Relaxed structures: Nb2Rh5Pt5

Films of Nb2Rh5Pt5 with (100) faces were cut to different thicknesses. Each has the bulk's composition, and bare surfaces. Indices refer to the conventional cell of the ordered crystal (C2/m). The in-plane lattice was held at the bulk's, and all atoms relaxed.

Nb2Rh5Pt5 (C2/m), relaxed in PBEsol:
{"group": "C2/m", "cell": {"a": 11.587, "b": 3.871, "c": 8.696, "beta": 115.82}, "sites": [["Nb", "4i", 0.0862, 0, 0.7508], ["Pt", "2d", 0, 0.5, 0.5], ["Pt", "4i", 0.0819, 0.5, 0.2518], ["Pt", "4i", 0.1656, 0.5, 0.002], ["Rh", "2a", 0, 0, 0], ["Rh", "4i", 0.1677, 0, 0.5004], ["Rh", "4i", 0.2421, 0.5, 0.7441]]}

The (100) surface of Nb2Rh5Pt5 (C2/m), 5.2 Å film, relaxed in r2SCAN:
12
Lattice="8.7501 0 0 0 3.889 0 0 0 18.0507" pbc="T T F"
Rh 7.905 0 6.63
Pt 1.692 0 7.325
Rh 6.103 1.944 7.415
Pt 4.308 0 8.038
Nb 8.734 1.944 8.195
Pt 6.914 0 9.025
Rh 2.539 1.944 9.025
Nb 5.094 1.944 9.856
Pt 0.769 0 10.013
Rh 7.725 1.944 10.636
Pt 3.385 0 10.726
Rh 5.922 0 11.421

The (100) surface of Nb2Rh5Pt5 (C2/m), 5.2 Å film, relaxed in PBEsol:
12
Lattice="8.6961 0 0 0 3.8709 0 0 0 18.0507" pbc="T T F"
Rh 7.841 0 6.635
Pt 1.68 0 7.344
Rh 6.069 1.935 7.417
Pt 4.284 0 8.061
Nb 8.676 1.935 8.189
Pt 6.871 0 9.025
Rh 2.523 1.935 9.025
Nb 5.066 1.935 9.862
Pt 0.762 0 9.99
Rh 7.673 1.935 10.634
Pt 3.366 0 10.706
Rh 5.901 0 11.416

The (100) surface of Nb2Rh5Pt5 (C2/m), 10.4 Å film, relaxed in r2SCAN:
24
Lattice="8.7501 0 0 0 3.889 0 0 0 23.2658" pbc="T T F"
Rh 7.876 0 6.574
Pt 1.688 0 7.339
Rh 6.093 1.944 7.386
Pt 4.301 0 8.088
Nb 8.682 1.944 8.102
Pt 6.913 0 9.019
Rh 2.546 1.944 9.076
Nb 5.123 1.944 9.842
Pt 0.759 0 9.915
Pt 3.358 0 10.779
Rh 7.762 1.944 10.769
Rh 5.993 0 11.509
Rh 1.623 1.944 11.756
Rh 8.604 0 12.497
Pt 4.258 1.944 12.487
Nb 2.493 0 13.424
Pt 6.857 1.944 13.351
Rh 5.07 0 14.19
Pt 0.703 1.944 14.247
Nb 7.684 0 15.164
Pt 3.315 1.944 15.178
Rh 1.523 0 15.88
Pt 5.928 1.944 15.927
Rh 8.49 1.944 16.692

The (100) surface of Nb2Rh5Pt5 (C2/m), 10.4 Å film, relaxed in PBEsol:
24
Lattice="8.6961 0 0 0 3.8709 0 0 0 23.2658" pbc="T T F"
Rh 7.808 0 6.602
Pt 1.672 0 7.374
Rh 6.054 1.935 7.408
Pt 4.272 0 8.116
Nb 8.624 1.935 8.117
Pt 6.861 0 9.044
Rh 2.52 1.935 9.09
Pt 0.747 0 9.921
Nb 5.089 1.935 9.856
Pt 3.338 0 10.781
Rh 7.709 1.935 10.782
Rh 5.957 0 11.529
Rh 1.612 1.935 11.737
Rh 8.556 0 12.484
Pt 4.231 1.935 12.485
Pt 6.822 1.935 13.345
Nb 2.48 0 13.41
Rh 5.048 0 14.176
Pt 0.708 1.935 14.222
Nb 7.641 0 15.149
Pt 3.297 1.935 15.15
Rh 1.515 0 15.858
Pt 5.897 1.935 15.892
Rh 8.457 1.935 16.664

The (100) surface of Nb2Rh5Pt5 (C2/m), 15.6 Å film, relaxed in r2SCAN:
36
Lattice="8.7501 0 0 0 3.889 0 0 0 28.4809" pbc="T T F"
Rh 7.882 0 6.555
Pt 1.697 0 7.312
Rh 6.104 1.944 7.375
Pt 4.311 0 8.074
Nb 8.697 1.944 8.081
Pt 6.918 0 9.005
Rh 2.558 1.944 9.047
Nb 5.134 1.944 9.836
Pt 0.766 0 9.885
Rh 7.765 1.944 10.74
Pt 3.368 0 10.76
Rh 5.997 0 11.503
Rh 1.614 1.944 11.723
Rh 8.605 0 12.47
Pt 4.265 1.944 12.503
Nb 2.466 0 13.337
Pt 6.867 1.944 13.37
Rh 5.077 0 14.24
Pt 0.702 1.944 14.24
Nb 7.689 0 15.144
Pt 3.288 1.944 15.111
Rh 1.549 0 16.011
Pt 5.89 1.944 15.978
Rh 8.541 1.944 16.758
Rh 4.157 0 16.978
Pt 6.787 0 17.721
Rh 2.39 1.944 17.741
Pt 0.638 0 18.596
Nb 5.021 1.944 18.645
Rh 7.597 1.944 19.434
Pt 3.237 0 19.476
Pt 5.844 0 20.407
Nb 1.458 1.944 20.4
Rh 4.05 1.944 21.106
Pt 8.458 0 21.169
Rh 2.273 0 21.926

The (100) surface of Nb2Rh5Pt5 (C2/m), 15.6 Å film, relaxed in PBEsol:
36
Lattice="8.6961 0 0 0 3.8709 0 0 0 28.4809" pbc="T T F"
Rh 7.806 0 6.6
Pt 1.673 0 7.364
Rh 6.057 1.935 7.413
Pt 4.274 0 8.118
Nb 8.63 1.935 8.116
Pt 6.86 0 9.045
Rh 2.526 1.935 9.078
Pt 0.75 0 9.91
Nb 5.093 1.935 9.865
Pt 3.341 0 10.779
Rh 7.708 1.935 10.768
Rh 5.955 0 11.536
Rh 1.596 1.935 11.726
Rh 8.55 0 12.476
Pt 4.229 1.935 12.515
Nb 2.449 0 13.345
Pt 6.821 1.935 13.375
Rh 5.046 0 14.24
Pt 0.698 1.935 14.24
Nb 7.643 0 15.136
Pt 3.271 1.935 15.106
Rh 1.542 0 16.005
Pt 5.863 1.935 15.966
Rh 8.496 1.935 16.755
Rh 4.137 0 16.945
Pt 6.751 0 17.702
Rh 2.384 1.935 17.713
Pt 0.646 0 18.571
Nb 4.999 1.935 18.616
Pt 3.232 0 19.436
Rh 7.566 1.935 19.403
Pt 5.818 0 20.363
Nb 1.462 1.935 20.365
Pt 8.419 0 21.117
Rh 4.035 1.935 21.068
Rh 2.285 0 21.881
